Relaxed structures: GeBiSbTe4

Biaxial strain was applied to GeBiSbTe4 in the (001) plane. Positive strain is tensile. Indices refer to the conventional cell of the ordered crystal (P2). The atoms and the rest of the lattice relaxed, so that the only stress is the imposed one.

GeBiSbTe4 (P2), -2.4% biaxial strain in the (001) plane, relaxed in PBE (GPAW):
{"group": "P2", "cell": {"a": 7.231, "b": 8.944, "c": 7.541, "beta": 108.65}, "sites": [["Bi", "1b", 0, 0.2249, 0.5], ["Bi", "1d", 0.5, 0.9706, 0.5], ["Ge", "1a", 0, 0.9707, 0], ["Ge", "1d", 0.5, 0.4798, 0.5], ["Sb", "1a", 0, 0.4726, 0], ["Sb", "1c", 0.5, 0.7239, 0], ["Te", "2e", 0.2266, 0.7531, 0.2444], ["Te", "2e", 0.233, 0.5331, 0.7266], ["Te", "2e", 0.2707, 0.028, 0.7836], ["Te", "2e", 0.2747, 0.2645, 0.2473]]}

GeBiSbTe4 (P2), -1.2% biaxial strain in the (001) plane, relaxed in PBE (GPAW):
{"group": "P2", "cell": {"a": 7.32, "b": 9.054, "c": 7.475, "beta": 108.99}, "sites": [["Bi", "1b", 0, 0.2236, 0.5], ["Bi", "1d", 0.5, 0.9713, 0.5], ["Ge", "1a", 0, 0.9684, 0], ["Ge", "1d", 0.5, 0.479, 0.5], ["Sb", "1a", 0, 0.4736, 0], ["Sb", "1c", 0.5, 0.7223, 0], ["Te", "2e", 0.2286, 0.7542, 0.245], ["Te", "2e", 0.2335, 0.5329, 0.7266], ["Te", "2e", 0.2697, 0.0274, 0.7832], ["Te", "2e", 0.2727, 0.2664, 0.2474]]}

GeBiSbTe4 (P2), +1.2% biaxial strain in the (001) plane, relaxed in PBE (GPAW):
{"group": "P2", "cell": {"a": 7.347, "b": 9.274, "c": 7.498, "beta": 109.64}, "sites": [["Bi", "1c", 0.5, 0.779, 0], ["Bi", "1d", 0.5, 0.0282, 0.5], ["Ge", "1a", 0, 0.0362, 0], ["Ge", "1d", 0.5, 0.5227, 0.5], ["Sb", "1a", 0, 0.5249, 0], ["Sb", "1b", 0, 0.2807, 0.5], ["Te", "2e", 0.2174, 0.9735, 0.7321], ["Te", "2e", 0.2461, 0.2437, 0.2327], ["Te", "2e", 0.2476, 0.7296, 0.2685], ["Te", "2e", 0.2736, 0.4674, 0.7653]]}

GeBiSbTe4 (P2), +2.4% biaxial strain in the (001) plane, relaxed in PBE (GPAW):
{"group": "P2", "cell": {"a": 7.286, "b": 9.384, "c": 7.587, "beta": 109.98}, "sites": [["Bi", "1c", 0.5, 0.7804, 0], ["Bi", "1d", 0.5, 0.0281, 0.5], ["Ge", "1a", 0, 0.0383, 0], ["Ge", "1d", 0.5, 0.5235, 0.5], ["Sb", "1a", 0, 0.5241, 0], ["Sb", "1b", 0, 0.2823, 0.5], ["Te", "2e", 0.2174, 0.9738, 0.733], ["Te", "2e", 0.2465, 0.2426, 0.2348], ["Te", "2e", 0.2477, 0.7276, 0.2664], ["Te", "2e", 0.2738, 0.4676, 0.7646]]}

GeBiSbTe4 (P2), +2.4% biaxial strain in the (001) plane, other dimensions held, relaxed in PBE (GPAW):
{"group": "P2", "cell": {"a": 7.43, "b": 9.384, "c": 7.587, "beta": 109.75}, "sites": [["Bi", "1c", 0.5, 0.7813, 0], ["Bi", "1d", 0.5, 0.0297, 0.5], ["Ge", "1a", 0, 0.0377, 0], ["Ge", "1d", 0.5, 0.5228, 0.5], ["Sb", "1a", 0, 0.5254, 0], ["Sb", "1b", 0, 0.2829, 0.5], ["Te", "2e", 0.2213, 0.9742, 0.7347], ["Te", "2e", 0.2434, 0.2415, 0.2355], ["Te", "2e", 0.2508, 0.7264, 0.2653], ["Te", "2e", 0.2698, 0.468, 0.7624]]}
